Relaxed structures: CuZn2GaTe4

Biaxial strain was applied to CuZn2GaTe4 in the (100) plane. Positive strain is tensile. Indices refer to the conventional cell of the ordered crystal (I-42m). On the tetragonal axes of the simpler crystal in which Cu and Ga aren't told apart, (100) is of the type {110}. The atoms and the rest of the lattice relaxed, so that the only stress is the imposed one.

CuZn2GaTe4 (I-42m), relaxed in HSE06 (our DFT code):
{"group": "I-42m", "cell": {"a": 6.107, "c": 12.155}, "sites": [["Cu", "2a", 0, 0, 0], ["Ga", "2b", 0, 0, 0.5], ["Te", "8i", 0.2474, 0.2474, 0.8774], ["Zn", "4d", 0, 0.5, 0.25]]}

CuZn2GaTe4 (I-42m), relaxed in AM05 (VASP):
{"group": "I-42m", "cell": {"a": 6.048, "c": 12.081}, "sites": [["Cu", "2a", 0, 0, 0], ["Ga", "2b", 0, 0, 0.5], ["Te", "8i", 0.2438, 0.2438, 0.8773], ["Zn", "4d", 0, 0.5, 0.25]]}

CuZn2GaTe4 (I-42m), relaxed in optB88-vdW (SIESTA):
{"group": "I-42m", "cell": {"a": 6.144, "c": 12.19}, "sites": [["Cu", "2a", 0, 0, 0], ["Ga", "2b", 0, 0, 0.5], ["Te", "8i", 0.2436, 0.2436, 0.8762], ["Zn", "4d", 0, 0.5, 0.25]]}

CuZn2GaTe4 (I-42m), -1.6% biaxial strain in the (100) plane, relaxed in HSE06 (our DFT code):
{"group": "I222", "cell": {"a": 6.009, "b": 6.21, "c": 11.962}, "sites": [["Cu", "2a", 0, 0, 0], ["Ga", "2c", 0, 0, 0.5], ["Te", "8k", 0.2466, 0.2482, 0.1227], ["Zn", "4j", 0, 0.5, 0.2506]]}

CuZn2GaTe4 (I-42m), -1.6% biaxial strain in the (100) plane, relaxed in PBEsol (our DFT code):
{"group": "I222", "cell": {"a": 5.929, "b": 6.133, "c": 11.844}, "sites": [["Cu", "2a", 0, 0, 0], ["Ga", "2c", 0, 0, 0.5], ["Te", "8k", 0.243, 0.2442, 0.1229], ["Zn", "4j", 0, 0.5, 0.2504]]}

CuZn2GaTe4 (I-42m), -1.6% biaxial strain in the (100) plane, relaxed in r2SCAN (our DFT code):
{"group": "I222", "cell": {"a": 5.977, "b": 6.178, "c": 11.922}, "sites": [["Cu", "2a", 0, 0, 0], ["Ga", "2c", 0, 0, 0.5], ["Te", "8k", 0.2447, 0.246, 0.1228], ["Zn", "4j", 0, 0.5, 0.2504]]}

CuZn2GaTe4 (I-42m), -1.6% biaxial strain in the (100) plane, relaxed in AM05 (VASP):
{"group": "I222", "cell": {"a": 5.952, "b": 6.152, "c": 11.884}, "sites": [["Cu", "2a", 0, 0, 0], ["Ga", "2c", 0, 0, 0.5], ["Te", "8k", 0.2432, 0.2445, 0.1228], ["Zn", "4j", 0, 0.5, 0.2504]]}

CuZn2GaTe4 (I-42m), -1.6% biaxial strain in the (100) plane, relaxed in optB88-vdW (SIESTA):
{"group": "I222", "cell": {"a": 6.045, "b": 6.258, "c": 12.002}, "sites": [["Cu", "2a", 0, 0, 0], ["Ga", "2c", 0, 0, 0.5], ["Te", "8k", 0.2429, 0.2447, 0.1239], ["Zn", "4j", 0, 0.5, 0.2508]]}

CuZn2GaTe4 (I-42m), -0.8% biaxial strain in the (100) plane, relaxed in HSE06 (our DFT code):
{"group": "I222", "cell": {"a": 6.058, "b": 6.158, "c": 12.06}, "sites": [["Cu", "2a", 0, 0, 0], ["Ga", "2c", 0, 0, 0.5], ["Te", "8k", 0.247, 0.2478, 0.1226], ["Zn", "4j", 0, 0.5, 0.2503]]}

CuZn2GaTe4 (I-42m), -0.8% biaxial strain in the (100) plane, relaxed in PBEsol (our DFT code):
{"group": "I222", "cell": {"a": 5.977, "b": 6.079, "c": 11.94}, "sites": [["Cu", "2a", 0, 0, 0], ["Ga", "2c", 0, 0, 0.5], ["Te", "8k", 0.2432, 0.2439, 0.1229], ["Zn", "4j", 0, 0.5, 0.2502]]}

CuZn2GaTe4 (I-42m), -0.8% biaxial strain in the (100) plane, relaxed in r2SCAN (our DFT code):
{"group": "I222", "cell": {"a": 6.026, "b": 6.126, "c": 12.018}, "sites": [["Cu", "2a", 0, 0, 0], ["Ga", "2c", 0, 0, 0.5], ["Te", "8k", 0.245, 0.2456, 0.1228], ["Zn", "4j", 0, 0.5, 0.2502]]}

CuZn2GaTe4 (I-42m), -0.8% biaxial strain in the (100) plane, relaxed in optB88-vdW (SIESTA):
{"group": "I222", "cell": {"a": 6.094, "b": 6.201, "c": 12.1}, "sites": [["Cu", "2a", 0, 0, 0], ["Ga", "2c", 0, 0, 0.5], ["Te", "8k", 0.2435, 0.244, 0.1238], ["Zn", "4j", 0, 0.5, 0.2499]]}

CuZn2GaTe4 (I-42m), +0.8% biaxial strain in the (100) plane, relaxed in HSE06 (our DFT code):
{"group": "I222", "cell": {"a": 6.054, "b": 6.156, "c": 12.254}, "sites": [["Cu", "2a", 0, 0, 0], ["Ga", "2c", 0, 0, 0.5], ["Te", "8k", 0.2471, 0.2479, 0.8774], ["Zn", "4j", 0, 0.5, 0.2503]]}

CuZn2GaTe4 (I-42m), +0.8% biaxial strain in the (100) plane, relaxed in PBEsol (our DFT code):
{"group": "I222", "cell": {"a": 5.971, "b": 6.073, "c": 12.133}, "sites": [["Cu", "2a", 0, 0, 0], ["Ga", "2c", 0, 0, 0.5], ["Te", "8k", 0.2431, 0.2437, 0.8772], ["Zn", "4j", 0, 0.5, 0.2501]]}

CuZn2GaTe4 (I-42m), +0.8% biaxial strain in the (100) plane, relaxed in r2SCAN (our DFT code):
{"group": "I222", "cell": {"a": 6.021, "b": 6.123, "c": 12.212}, "sites": [["Cu", "2a", 0, 0, 0], ["Ga", "2c", 0, 0, 0.5], ["Te", "8k", 0.245, 0.2456, 0.8773], ["Zn", "4j", 0, 0.5, 0.2502]]}

CuZn2GaTe4 (I-42m), +0.8% biaxial strain in the (100) plane, relaxed in AM05 (VASP):
{"group": "I222", "cell": {"a": 5.996, "b": 6.097, "c": 12.174}, "sites": [["Cu", "2a", 0, 0, 0], ["Ga", "2c", 0, 0, 0.5], ["Te", "8k", 0.2435, 0.2441, 0.8773], ["Zn", "4j", 0, 0.5, 0.2502]]}

CuZn2GaTe4 (I-42m), +0.8% biaxial strain in the (100) plane, relaxed in optB88-vdW (SIESTA):
{"group": "I222", "cell": {"a": 6.084, "b": 6.192, "c": 12.295}, "sites": [["Cu", "2a", 0, 0, 0], ["Ga", "2c", 0, 0, 0.5], ["Te", "8k", 0.2431, 0.2439, 0.8762], ["Zn", "4j", 0, 0.5, 0.2503]]}

CuZn2GaTe4 (I-42m), +1.6% biaxial strain in the (100) plane, relaxed in HSE06 (our DFT code):
{"group": "I222", "cell": {"a": 6.002, "b": 6.205, "c": 12.351}, "sites": [["Cu", "2a", 0, 0, 0], ["Ga", "2c", 0, 0, 0.5], ["Te", "8k", 0.2468, 0.2483, 0.8774], ["Zn", "4j", 0, 0.5, 0.2505]]}

CuZn2GaTe4 (I-42m), +1.6% biaxial strain in the (100) plane, relaxed in PBEsol (our DFT code):
{"group": "I222", "cell": {"a": 5.916, "b": 6.122, "c": 12.229}, "sites": [["Cu", "2a", 0, 0, 0], ["Ga", "2c", 0, 0, 0.5], ["Te", "8k", 0.2428, 0.2439, 0.8773], ["Zn", "4j", 0, 0.5, 0.2503]]}

CuZn2GaTe4 (I-42m), +1.6% biaxial strain in the (100) plane, relaxed in r2SCAN (our DFT code):
{"group": "I222", "cell": {"a": 5.968, "b": 6.171, "c": 12.309}, "sites": [["Cu", "2a", 0, 0, 0], ["Ga", "2c", 0, 0, 0.5], ["Te", "8k", 0.2447, 0.2459, 0.8773], ["Zn", "4j", 0, 0.5, 0.2503]]}

CuZn2GaTe4 (I-42m), +1.6% biaxial strain in the (100) plane, relaxed in AM05 (VASP):
{"group": "I222", "cell": {"a": 5.944, "b": 6.145, "c": 12.271}, "sites": [["Cu", "2a", 0, 0, 0], ["Ga", "2c", 0, 0, 0.5], ["Te", "8k", 0.2431, 0.2443, 0.8774], ["Zn", "4j", 0, 0.5, 0.2503]]}

CuZn2GaTe4 (I-42m), +1.6% biaxial strain in the (100) plane, relaxed in optB88-vdW (SIESTA):
{"group": "I222", "cell": {"a": 6.023, "b": 6.241, "c": 12.392}, "sites": [["Cu", "2a", 0, 0, 0], ["Ga", "2c", 0, 0, 0.5], ["Te", "8k", 0.2425, 0.2441, 0.8762], ["Zn", "4j", 0, 0.5, 0.2505]]}

CuZn2GaTe4 (I-42m), +1.6% biaxial strain in the (100) plane, other dimensions held, relaxed in HSE06 (our DFT code):
{"group": "I222", "cell": {"a": 6.107, "b": 6.205, "c": 12.351}, "sites": [["Cu", "2a", 0, 0, 0], ["Ga", "2c", 0, 0, 0.5], ["Te", "8k", 0.2476, 0.2483, 0.8775], ["Zn", "4j", 0, 0.5, 0.2502]]}

CuZn2GaTe4 (I-42m), +1.6% biaxial strain in the (100) plane, other dimensions held, relaxed in PBEsol (our DFT code):
{"group": "I222", "cell": {"a": 6.025, "b": 6.122, "c": 12.229}, "sites": [["Cu", "2a", 0, 0, 0], ["Ga", "2c", 0, 0, 0.5], ["Te", "8k", 0.2433, 0.2438, 0.8773], ["Zn", "4j", 0, 0.5, 0.2501]]}

CuZn2GaTe4 (I-42m), +1.6% biaxial strain in the (100) plane, other dimensions held, relaxed in r2SCAN (our DFT code):
{"group": "I222", "cell": {"a": 6.074, "b": 6.171, "c": 12.309}, "sites": [["Cu", "2a", 0, 0, 0], ["Ga", "2c", 0, 0, 0.5], ["Te", "8k", 0.2452, 0.2458, 0.8774], ["Zn", "4j", 0, 0.5, 0.2502]]}

CuZn2GaTe4 (I-42m), +1.6% biaxial strain in the (100) plane, other dimensions held, relaxed in AM05 (VASP):
{"group": "I222", "cell": {"a": 6.049, "b": 6.145, "c": 12.271}, "sites": [["Cu", "2a", 0, 0, 0], ["Ga", "2c", 0, 0, 0.5], ["Te", "8k", 0.2436, 0.2442, 0.8774], ["Zn", "4j", 0, 0.5, 0.2501]]}

CuZn2GaTe4 (I-42m), +1.6% biaxial strain in the (100) plane, other dimensions held, relaxed in optB88-vdW (SIESTA):
{"group": "I222", "cell": {"a": 6.143, "b": 6.241, "c": 12.392}, "sites": [["Cu", "2a", 0, 0, 0], ["Ga", "2c", 0, 0, 0.5], ["Te", "8k", 0.2428, 0.2437, 0.8762], ["Zn", "4j", 0, 0.5, 0.2502]]}
